Crystal record: CaHfPt2 (Amm2)

CaHfPt2 was derived from BaHfPt2 (Amm2; itself made from CePt by substitution) by replacing Ba by Ca.

How was it computed?
We optimised the atoms and lattice with plane-wave LDA in VASP, keeping the symmetry. For comparison we relaxed it with the machine-learned potential PET-OMAD-S.

Computing times, on virtual CPUs of a shared server
Method | k-points | One run
LDA (VASP) | 9×11×11 | 70 s on 2 CPUs
PET-OMAD-S | n/a | under 1 s on 1 CPU
One run is the wall time to compute the 4-atom cell from scratch, at fixed geometry with those k-points, plus any analysis of its bands, orbitals and charges, which differs between methods.

The cell's proportions changed by 39% as it relaxed. The density of states is a broadened average over interpolated bands, and can be 20% or more from the value at the Fermi level itself. The Fermi velocity is from interpolated bands, which at times puts it 10 to 20% too low.

Where are the atoms?
The crystal is orthorhombic (Amm2). Its primitive cell in extended XYZ format, in Å:
4
Lattice="4.4562 0 0 0 1.6902 5.04 0 -1.6902 5.04" pbc="T T T"
Ca 2.228 0 8.65
Hf 0 0 1.359
Pt 2.228 0 5.962
Pt 0 0 4.189

What does the calculation predict?
Formation energy (eV/atom): LDA gives −0.913, PET-OMAD-S gives −0.870
Volume per atom (Å³): LDA gives 18.98, PET-OMAD-S gives 19.51
Bulk modulus (GPa): PET-OMAD-S gives 110
Density of states at E_F (states/eV per atom): LDA gives 0.51
Mean Fermi velocity (10⁵ m/s): LDA gives 4.6

It has no band gap in LDA, and the states at the Fermi level are mainly Hf d, Pt p and Pt d.

What is known of its stability?
At 0 K, PET-OMAD-S finds no imaginary vibration in a supercell of 64 atoms.